Relaxed structures: Li3In2

In Li3In2, every Li atom was replaced by Zn or Pd. Each began in the structure of Li3In2, and the atoms and the lattice relaxed within its symmetry.

Li3In2 (R-3m), relaxed in PBE (VASP):
{"group": "R-3m", "cell": {"a": 4.766, "c": 14.649}, "sites": [["In", "6c", 0, 0, 0.2085], ["Li", "3a", 0, 0, 0], ["Li", "6c", 0, 0, 0.4044]]}

Li3In2 (R-3m), relaxed in LAK (VASP):
{"group": "R-3m", "cell": {"a": 4.829, "c": 14.842}, "sites": [["In", "6c", 0, 0, 0.2078], ["Li", "3a", 0, 0, 0], ["Li", "6c", 0, 0, 0.4051]]}

Zn3In2 (R-3m), unstable to distortion according to a learned potential, relaxed in vdW-DF-C09 (SIESTA):
{"group": "R-3m", "cell": {"a": 4.187, "c": 19.631}, "sites": [["In", "6c", 0, 0, 0.2159], ["Zn", "3a", 0, 0, 0], ["Zn", "6c", 0, 0, 0.3676]]}

Pd3In2 (R-3m), unstable to distortion according to a learned potential, relaxed in LAK (VASP):
{"group": "R-3m", "cell": {"a": 4.712, "c": 14.64}, "sites": [["In", "6c", 0, 0, 0.2173], ["Pd", "3a", 0, 0, 0], ["Pd", "6c", 0, 0, 0.4046]]}

Pd3In2 (R-3m), unstable to distortion according to a learned potential, relaxed in vdW-DF-C09 (SIESTA):
{"group": "R-3m", "cell": {"a": 4.576, "c": 14.131}, "sites": [["In", "6c", 0, 0, 0.2151], ["Pd", "3a", 0, 0, 0], ["Pd", "6c", 0, 0, 0.4041]]}

Pd3In2 (R-3m), held on the lattice of Li3In2, relaxed in PBE (VASP):
{"group": "R-3m", "cell": {"a": 4.766, "c": 14.648}, "sites": [["In", "6c", 0, 0, 0.2211], ["Pd", "3a", 0, 0, 0], ["Pd", "6c", 0, 0, 0.4059]]}

Pd3In2 (R-3m), held on the lattice of Li3In2, relaxed in vdW-DF-C09 (SIESTA):
{"group": "R-3m", "cell": {"a": 4.73, "c": 14.593}, "sites": [["In", "6c", 0, 0, 0.2206], ["Pd", "3a", 0, 0, 0], ["Pd", "6c", 0, 0, 0.4061]]}
